Relaxed structures: Ta2NbN3

One point defect at a time was put into Ta2NbN3: Nb vacancy; Ta vacancy (6-fold site). The perfect cell has 36 atoms. Its lattice was held, and the atoms relaxed.

A neutral Nb vacancy in Ta2NbN3 (P-6), 36-atom cell, relaxed in PBEsol (VASP):
{"group": "R3", "cell": {"a": 8.984, "c": 17.378}, "sites": [["N", "9b", 0.0721, 0.2094, 0.8313], ["N", "9b", 0.0729, 0.2092, 0.0019], ["N", "9b", 0.0738, 0.206, 0.6668], ["N", "9b", 0.0743, 0.2053, 0.5014], ["N", "9b", 0.0744, 0.2035, 0.3328], ["N", "9b", 0.0745, 0.2042, 0.1658], ["Nb", "3a", 0, 0, 0.0781], ["Nb", "3a", 0, 0, 0.2483], ["Nb", "3a", 0, 0, 0.4172], ["Nb", "3a", 0, 0, 0.5851], ["Nb", "3a", 0, 0, 0.7551], ["Ta", "9b", 0.0011, 0.664, 0.4991], ["Ta", "9b", 0.0017, 0.6646, 0.6675], ["Ta", "9b", 0.0027, 0.3358, 0.0833], ["Ta", "9b", 0.003, 0.3409, 0.5833]]}

A neutral Ta vacancy (6-fold site) in Ta2NbN3 (P-6), 36-atom cell, relaxed in PBEsol (VASP):
{"group": "R3", "cell": {"a": 8.984, "c": 17.378}, "sites": [["N", "9b", 0.0722, 0.8638, 0.1643], ["N", "9b", 0.073, 0.8647, 0.3355], ["N", "9b", 0.0737, 0.8703, 0.0004], ["N", "9b", 0.0744, 0.8715, 0.8347], ["N", "9b", 0.0744, 0.8727, 0.499], ["N", "9b", 0.0744, 0.8732, 0.666], ["Nb", "9b", 0.0028, 0.662, 0.9166], ["Nb", "9b", 0.0029, 0.6669, 0.4167], ["Ta", "3a", 0, 0, 0.0893], ["Ta", "3a", 0, 0, 0.4106], ["Ta", "3a", 0, 0, 0.5815], ["Ta", "3a", 0, 0, 0.7504], ["Ta", "3a", 0, 0, 0.9186], ["Ta", "9b", 0.001, 0.3372, 0.8324], ["Ta", "9b", 0.0016, 0.337, 0.0009]]}
